Relaxed structures: ScCu5

The amount of Mg in ScCu5 was varied, by putting it in place of one Sc atom in cells of 48 and 24 atoms. In each cell the atoms and the lattice relaxed.

ScCu5 (F-43m), relaxed in LDA (VASP):
{"group": "F-43m", "cell": {"a": 6.705}, "sites": [["Cu", "4d", 0.25, 0.25, 0.75], ["Cu", "16e", 0.1243, 0.1243, 0.3757], ["Sc", "4a", 0, 0, 0]]}

Mg substituting for Sc in ScCu5 (F-43m), 12.5% Mg, relaxed in r2SCAN (our DFT code):
{"group": "F-43m", "cell": {"a": 13.624}, "sites": [["Cu", "16e", 0.1252, 0.1252, 0.8748], ["Cu", "16e", 0.1255, 0.1255, 0.3745], ["Cu", "16e", 0.1878, 0.1878, 0.1878], ["Cu", "16e", 0.1878, 0.1878, 0.6878], ["Cu", "48h", 0.0618, 0.0618, 0.1869], ["Cu", "48h", 0.0621, 0.0621, 0.6878], ["Mg", "4a", 0, 0, 0], ["Sc", "4b", 0, 0, 0.5], ["Sc", "24g", 0.0002, 0.25, 0.25]]}

Mg substituting for Sc in ScCu5 (F-43m), 12.5% Mg, relaxed in PBEsol (our DFT code):
{"group": "F-43m", "cell": {"a": 13.557}, "sites": [["Cu", "16e", 0.1253, 0.1253, 0.8747], ["Cu", "16e", 0.1255, 0.1255, 0.3745], ["Cu", "16e", 0.1878, 0.1878, 0.1878], ["Cu", "16e", 0.1878, 0.1878, 0.6878], ["Cu", "48h", 0.0619, 0.0619, 0.1871], ["Cu", "48h", 0.0621, 0.0621, 0.6878], ["Mg", "4a", 0, 0, 0], ["Sc", "4b", 0, 0, 0.5], ["Sc", "24g", 0.0001, 0.25, 0.25]]}

Mg substituting for Sc in ScCu5 (F-43m), 12.5% Mg, relaxed in HSE06 (our DFT code):
{"group": "F-43m", "cell": {"a": 13.809}, "sites": [["Cu", "16e", 0.1253, 0.1253, 0.8747], ["Cu", "16e", 0.1257, 0.1257, 0.3743], ["Cu", "16e", 0.1877, 0.1877, 0.6877], ["Cu", "16e", 0.1878, 0.1878, 0.1878], ["Cu", "48h", 0.0619, 0.1871, 0.0619], ["Cu", "48h", 0.0621, 0.0621, 0.6878], ["Mg", "4a", 0, 0, 0], ["Sc", "4b", 0, 0, 0.5], ["Sc", "24g", 0.001, 0.25, 0.25]]}

Mg substituting for Sc in ScCu5 (F-43m), 25% Mg, relaxed in r2SCAN (our DFT code):
{"group": "P-43m", "cell": {"a": 6.807}, "sites": [["Cu", "4e", 0.2519, 0.2519, 0.7481], ["Cu", "4e", 0.3754, 0.3754, 0.3754], ["Cu", "12i", 0.1234, 0.1234, 0.3739], ["Mg", "1a", 0, 0, 0], ["Sc", "3c", 0, 0.5, 0.5]]}

Mg substituting for Sc in ScCu5 (F-43m), 25% Mg, relaxed in PBEsol (our DFT code):
{"group": "P-43m", "cell": {"a": 6.775}, "sites": [["Cu", "4e", 0.2519, 0.2519, 0.7481], ["Cu", "4e", 0.3754, 0.3754, 0.3754], ["Cu", "12i", 0.1237, 0.1237, 0.3742], ["Mg", "1a", 0, 0, 0], ["Sc", "3c", 0, 0.5, 0.5]]}

Mg substituting for Sc in ScCu5 (F-43m), 25% Mg, relaxed in LDA (VASP):
{"group": "P-43m", "cell": {"a": 6.698}, "sites": [["Cu", "4e", 0.2518, 0.2518, 0.7482], ["Cu", "4e", 0.3755, 0.3755, 0.3755], ["Cu", "12i", 0.1236, 0.1236, 0.3741], ["Mg", "1a", 0, 0, 0], ["Sc", "3c", 0, 0.5, 0.5]]}

Mg substituting for Sc in ScCu5 (F-43m), 25% Mg, relaxed in HSE06 (our DFT code):
{"group": "P-43m", "cell": {"a": 6.902}, "sites": [["Cu", "4e", 0.2526, 0.2526, 0.7474], ["Cu", "4e", 0.3753, 0.3753, 0.3753], ["Cu", "12i", 0.1235, 0.1235, 0.3742], ["Mg", "1a", 0, 0, 0], ["Sc", "3c", 0, 0.5, 0.5]]}
